Relaxed structures: PtPdTe2Se2

Films of PtPdTe2Se2 with (010) faces were cut to different thicknesses. Each has the bulk's composition, and bare surfaces. Indices refer to the conventional cell of the ordered crystal (Pc). The in-plane lattice was held at the bulk's, and all atoms relaxed.

PtPdTe2Se2 (Pc), relaxed in PBEsol:
{"group": "Pc", "cell": {"a": 6.383, "b": 6.35, "c": 6.361, "beta": 90.59}, "sites": [["Pd", "2a", 0.4992, 0.264, 0.0112], ["Pt", "2a", 0.0009, 0.264, 0.4895], ["Se", "2a", 0.1272, 0.3809, 0.1268], ["Se", "2a", 0.6277, 0.3748, 0.3796], ["Te", "2a", 0.3753, 0.1273, 0.628], ["Te", "2a", 0.8697, 0.1199, 0.8648]]}

The (010) surface of PtPdTe2Se2 (Pc), 6.5 Å film, relaxed in r2SCAN:
12
Lattice="6.4124 0.0078 0 -0.0625 6.4871 0 0 0 17.9192" pbc="T T F"
Te 3.964 2.405 6.398
Te 5.541 5.654 6.402
Pd -0.007 3.233 7.118
Pt 3.117 6.476 7.091
Se 0.847 0.834 7.604
Se 2.351 4.123 7.632
Se 4.053 0.838 10.315
Se 5.557 4.127 10.288
Pd 3.199 3.236 10.802
Pt 6.323 6.48 10.828
Te 0.758 2.401 11.521
Te 2.335 5.65 11.518

The (010) surface of PtPdTe2Se2 (Pc), 6.5 Å film, relaxed in PBEsol:
12
Lattice="6.3623 -0.0001 0 -0.0699 6.3828 0 0 0 17.9192" pbc="T T F"
Te 3.954 2.359 6.526
Te 5.47 5.555 6.527
Pt 3.168 0.001 7.358
Pd -0.022 3.198 7.372
Se 0.809 0.812 7.832
Se 2.353 4.031 7.846
Se 3.99 0.812 10.088
Se 5.534 4.031 10.073
Pd 3.159 3.198 10.548
Pt 6.349 0.001 10.561
Te 0.773 2.36 11.394
Te 2.289 5.555 11.393

The (010) surface of PtPdTe2Se2 (Pc), 13.0 Å film, relaxed in r2SCAN:
24
Lattice="6.4124 0.0078 0 -0.0625 6.4871 0 0 0 24.4382" pbc="T T F"
Te 3.939 2.286 6.485
Te 5.529 5.582 6.512
Pd 6.322 3.177 7.391
Pt 3.15 6.385 7.382
Se 0.782 0.691 7.905
Se 2.412 3.983 7.884
Se 4.034 0.879 9.902
Se 5.627 4.156 9.893
Pt 6.382 0.108 10.533
Pd 3.209 3.381 10.46
Te 0.754 2.547 11.34
Te 2.371 5.802 11.324
Te 3.96 2.551 13.098
Te 5.577 5.805 13.114
Pt 3.176 0.104 13.906
Pd 0.003 3.377 13.978
Se 0.828 0.875 14.536
Se 2.42 4.152 14.545
Se 3.989 0.695 16.533
Se 5.619 3.987 16.554
Pd 3.116 3.173 17.047
Pt -0.056 6.381 17.057
Te 2.323 5.578 17.926
Te 0.733 2.282 17.953

The (010) surface of PtPdTe2Se2 (Pc), 13.0 Å film, relaxed in PBEsol:
24
Lattice="6.3623 -0.0001 0 -0.0699 6.3828 0 0 0 24.4382" pbc="T T F"
Te 3.972 2.24 6.587
Te 5.425 5.484 6.632
Pd 6.299 3.147 7.569
Pt 3.11 6.309 7.603
Se 2.386 3.927 8.033
Se 0.771 0.72 8.072
Se 3.972 0.868 9.927
Se 5.566 4.077 9.902
Pt 6.332 0.098 10.51
Pd 3.2 3.304 10.478
Te 0.778 2.474 11.432
Te 2.304 5.647 11.427
Te 3.96 2.474 13.007
Te 5.485 5.647 13.012
Pt 3.151 0.098 13.928
Pd 0.019 3.304 13.96
Se 0.791 0.868 14.512
Se 2.385 4.078 14.536
Se 3.953 0.72 16.366
Se 5.568 3.927 16.405
Pt 6.291 6.309 16.835
Pd 3.118 3.147 16.869
Te 2.244 5.484 17.807
Te 0.79 2.24 17.851

The (010) surface of PtPdTe2Se2 (Pc), 19.6 Å film, relaxed in r2SCAN:
36
Lattice="6.4124 0.0078 0 -0.0625 6.4871 0 0 0 30.9573" pbc="T T F"
Te 3.945 2.255 6.539
Te 5.485 5.554 6.537
Pd 6.333 3.157 7.45
Pt 3.136 6.365 7.471
Se 2.405 3.963 7.949
Se 0.767 0.672 7.953
Se 4.008 0.819 9.931
Se 5.61 4.145 9.918
Pt 6.393 0.101 10.547
Pd 3.203 3.34 10.515
Te 0.745 2.525 11.344
Te 2.358 5.771 11.407
Te 5.555 5.7 13.041
Te 3.96 2.532 13.1
Pt 3.21 0.09 13.929
Pd 0.02 3.276 13.957
Se 2.406 4.117 14.615
Se 0.846 0.832 14.695
Se 4.052 0.836 16.263
Se 5.612 4.121 16.342
Pt 0.004 0.086 17.028
Pd 3.227 3.28 17.001
Te 0.754 2.528 17.857
Te 2.349 5.696 17.916
Te 3.951 2.528 19.613
Te 5.565 5.775 19.55
Pt 3.186 0.097 20.41
Pd -0.003 3.336 20.442
Se 0.801 0.815 21.026
Se 2.404 4.141 21.039
Se 3.973 0.676 23.004
Se 5.611 3.967 23.008
Pd 3.127 3.153 23.507
Pt 6.342 6.369 23.487
Te 0.739 2.251 24.418
Te 2.279 5.55 24.421

The (010) surface of PtPdTe2Se2 (Pc), 19.6 Å film, relaxed in PBEsol:
36
Lattice="6.3623 -0.0001 0 -0.0699 6.3828 0 0 0 30.9573" pbc="T T F"
Te 3.987 2.198 6.677
Te 5.389 5.445 6.691
Pd 6.314 3.119 7.665
Pt 3.09 6.28 7.706
Se 0.761 0.696 8.137
Se 2.378 3.902 8.126
Se 3.973 0.831 10.007
Se 5.546 4.076 9.972
Pt 6.338 0.092 10.591
Pd 3.186 3.271 10.568
Te 0.768 2.467 11.472
Te 2.302 5.635 11.515
Te 3.959 2.454 13.084
Te 5.476 5.581 13.055
Pt 3.155 0.061 13.974
Pd 0.026 3.227 13.991
Se 0.846 0.862 14.73
Se 2.354 4.057 14.678
Se 4.027 0.862 16.227
Se 5.535 4.057 16.279
Pt 6.336 0.061 16.983
Pd 3.207 3.227 16.966
Te 0.777 2.454 17.874
Te 2.294 5.581 17.902
Te 5.483 5.635 19.443
Te 3.949 2.467 19.486
Pt 3.157 0.092 20.367
Pd 0.005 3.271 20.39
Se 0.792 0.831 20.95
Se 2.365 4.076 20.985
Se 3.943 0.696 22.82
Se 5.559 3.902 22.831
Pd 3.133 3.119 23.293
Pt 6.271 6.28 23.251
Te 0.806 2.198 24.28
Te 2.208 5.445 24.266
